Relaxed structures: Cu3SbS4

A uniaxial stress strained Cu3SbS4 along [111]. Positive strain is tensile. The atoms and the rest of the lattice relaxed, so that the only stress is the imposed one.

Cu3SbS4 (P-43m), relaxed in optB88-vdW (SIESTA):
{"group": "P-43m", "cell": {"a": 5.459}, "sites": [["Cu", "3c", 0, 0.5, 0.5], ["S", "4e", 0.269, 0.269, 0.269], ["Sb", "1a", 0, 0, 0]]}

Cu3SbS4 (P-43m), -2.4% uniaxial strain along [111], relaxed in r2SCAN (our DFT code):
{"group": "R3m", "cell": {"a": 7.655, "c": 9.083}, "sites": [["Cu", "9b", 0.0014, 0.5007, 0.9984], ["S", "3a", 0, 0, 0.2634], ["S", "9b", 0.021, 0.5105, 0.2485], ["Sb", "3a", 0, 0, 0.9959]]}

Cu3SbS4 (P-43m), -2.4% uniaxial strain along [111], relaxed in PBEsol (our DFT code):
{"group": "R3m", "cell": {"a": 7.602, "c": 9.015}, "sites": [["Cu", "9b", 0.0021, 0.5011, 0.9989], ["S", "3a", 0, 0, 0.2653], ["S", "9b", 0.0266, 0.5133, 0.2479], ["Sb", "3a", 0, 0, 0.9943]]}

Cu3SbS4 (P-43m), -2.4% uniaxial strain along [111], relaxed in HSE06 (our DFT code):
{"group": "R3m", "cell": {"a": 7.68, "c": 9.125}, "sites": [["Cu", "9b", 0.001, 0.5005, 0.9975], ["S", "3a", 0, 0, 0.2592], ["S", "9b", 0.0079, 0.5039, 0.25], ["Sb", "3a", 0, 0, 0.9985]]}

Cu3SbS4 (P-43m), -2.4% uniaxial strain along [111], relaxed in optB88-vdW (SIESTA):
{"group": "R3m", "cell": {"a": 7.784, "c": 9.228}, "sites": [["Cu", "9b", 0.0024, 0.5012, 0.9992], ["S", "3a", 0, 0, 0.2657], ["S", "9b", 0.029, 0.5145, 0.2477], ["Sb", "3a", 0, 0, 0.9937]]}

Cu3SbS4 (P-43m), -1.2% uniaxial strain along [111], relaxed in r2SCAN (our DFT code):
{"group": "R3m", "cell": {"a": 7.626, "c": 9.195}, "sites": [["Cu", "9b", 0.0006, 0.5003, 0.9992], ["S", "3a", 0, 0, 0.2638], ["S", "9b", 0.0198, 0.5099, 0.2468], ["Sb", "3a", 0, 0, 0.9982]]}

Cu3SbS4 (P-43m), -1.2% uniaxial strain along [111], relaxed in PBEsol (our DFT code):
{"group": "R3m", "cell": {"a": 7.572, "c": 9.126}, "sites": [["Cu", "9b", 0.001, 0.5005, 0.9994], ["S", "3a", 0, 0, 0.2665], ["S", "9b", 0.0249, 0.5124, 0.246], ["Sb", "3a", 0, 0, 0.9974]]}

Cu3SbS4 (P-43m), -1.2% uniaxial strain along [111], relaxed in HSE06 (our DFT code):
{"group": "R3m", "cell": {"a": 7.656, "c": 9.238}, "sites": [["Cu", "9b", 0.0003, 0.5001, 0.9987], ["S", "3a", 0, 0, 0.2579], ["S", "9b", 0.0079, 0.504, 0.2488], ["Sb", "3a", 0, 0, 0.9996]]}

Cu3SbS4 (P-43m), -1.2% uniaxial strain along [111], relaxed in optB88-vdW (SIESTA):
{"group": "R3m", "cell": {"a": 7.751, "c": 9.341}, "sites": [["Cu", "9b", 0.001, 0.5005, 0.9995], ["S", "3a", 0, 0, 0.2676], ["S", "9b", 0.027, 0.5135, 0.2455], ["Sb", "3a", 0, 0, 0.9973]]}

Cu3SbS4 (P-43m), +1.2% uniaxial strain along [111], relaxed in r2SCAN (our DFT code):
{"group": "R3m", "cell": {"a": 7.572, "c": 9.418}, "sites": [["Cu", "9b", 0.0004, 0.5002, 0.9991], ["S", "3a", 0, 0, 0.7358], ["S", "9b", 0.1757, 0.3513, 0.0894], ["Sb", "3a", 0, 0, 0.9986]]}

Cu3SbS4 (P-43m), +1.2% uniaxial strain along [111], relaxed in PBEsol (our DFT code):
{"group": "R3m", "cell": {"a": 7.513, "c": 9.348}, "sites": [["Cu", "9b", 0.0008, 0.5004, 0.9993], ["S", "3a", 0, 0, 0.7317], ["S", "9b", 0.1778, 0.3555, 0.0908], ["Sb", "3a", 0, 0, 0.998]]}

Cu3SbS4 (P-43m), +1.2% uniaxial strain along [111], relaxed in HSE06 (our DFT code):
{"group": "R3m", "cell": {"a": 7.611, "c": 9.462}, "sites": [["Cu", "9b", 0.0005, 0.5002, 0.9988], ["S", "3a", 0, 0, 0.7459], ["S", "9b", 0.1706, 0.3412, 0.0861], ["Sb", "3a", 0, 0, 0.9995]]}

Cu3SbS4 (P-43m), +1.2% uniaxial strain along [111], relaxed in optB88-vdW (SIESTA):
{"group": "R3m", "cell": {"a": 7.687, "c": 9.568}, "sites": [["Cu", "9b", 0.0012, 0.5006, 0.9996], ["S", "3a", 0, 0, 0.7295], ["S", "9b", 0.1784, 0.3569, 0.0915], ["Sb", "3a", 0, 0, 0.9974]]}

Cu3SbS4 (P-43m), +2.4% uniaxial strain along [111], relaxed in r2SCAN (our DFT code):
{"group": "R3m", "cell": {"a": 7.547, "c": 9.53}, "sites": [["Cu", "9b", 0.0008, 0.5004, 0.9983], ["S", "3a", 0, 0, 0.7357], ["S", "9b", 0.1753, 0.3507, 0.0907], ["Sb", "3a", 0, 0, 0.9975]]}

Cu3SbS4 (P-43m), +2.4% uniaxial strain along [111], relaxed in PBEsol (our DFT code):
{"group": "R3m", "cell": {"a": 7.485, "c": 9.459}, "sites": [["Cu", "9b", 0.0013, 0.5007, 0.9985], ["S", "3a", 0, 0, 0.7314], ["S", "9b", 0.1773, 0.3547, 0.0922], ["Sb", "3a", 0, 0, 0.9966]]}

Cu3SbS4 (P-43m), +2.4% uniaxial strain along [111], relaxed in HSE06 (our DFT code):
{"group": "R3m", "cell": {"a": 7.589, "c": 9.574}, "sites": [["Cu", "9b", 0.0009, 0.5004, 0.9976], ["S", "3a", 0, 0, 0.7479], ["S", "9b", 0.1706, 0.3412, 0.0867], ["Sb", "3a", 0, 0, 0.9991]]}

Cu3SbS4 (P-43m), +2.4% uniaxial strain along [111], relaxed in optB88-vdW (SIESTA):
{"group": "R3m", "cell": {"a": 7.657, "c": 9.682}, "sites": [["Cu", "9b", 0.0021, 0.501, 0.999], ["S", "3a", 0, 0, 0.7283], ["S", "9b", 0.1777, 0.3555, 0.0931], ["Sb", "3a", 0, 0, 0.9955]]}

Cu3SbS4 (P-43m), +2.4% uniaxial strain along [111], other dimensions held, relaxed in r2SCAN (our DFT code):
{"group": "R3m", "cell": {"a": 7.599, "c": 9.53}, "sites": [["Cu", "9b", 0.0005, 0.5002, 0.9988], ["S", "3a", 0, 0, 0.7358], ["S", "9b", 0.1753, 0.3507, 0.09], ["Sb", "3a", 0, 0, 0.998]]}

Cu3SbS4 (P-43m), +2.4% uniaxial strain along [111], other dimensions held, relaxed in PBEsol (our DFT code):
{"group": "R3m", "cell": {"a": 7.542, "c": 9.459}, "sites": [["Cu", "9b", 0.0009, 0.5005, 0.9989], ["S", "3a", 0, 0, 0.7317], ["S", "9b", 0.1774, 0.3549, 0.0913], ["Sb", "3a", 0, 0, 0.9974]]}

Cu3SbS4 (P-43m), +2.4% uniaxial strain along [111], other dimensions held, relaxed in HSE06 (our DFT code):
{"group": "R3m", "cell": {"a": 7.634, "c": 9.574}, "sites": [["Cu", "9b", 0.0008, 0.5004, 0.9982], ["S", "3a", 0, 0, 0.7476], ["S", "9b", 0.1702, 0.3404, 0.0862], ["Sb", "3a", 0, 0, 0.9992]]}

Cu3SbS4 (P-43m), +2.4% uniaxial strain along [111], other dimensions held, relaxed in optB88-vdW (SIESTA):
{"group": "R3m", "cell": {"a": 7.72, "c": 9.682}, "sites": [["Cu", "9b", 0.0013, 0.5006, 0.9993], ["S", "3a", 0, 0, 0.7292], ["S", "9b", 0.1781, 0.3562, 0.092], ["Sb", "3a", 0, 0, 0.9968]]}
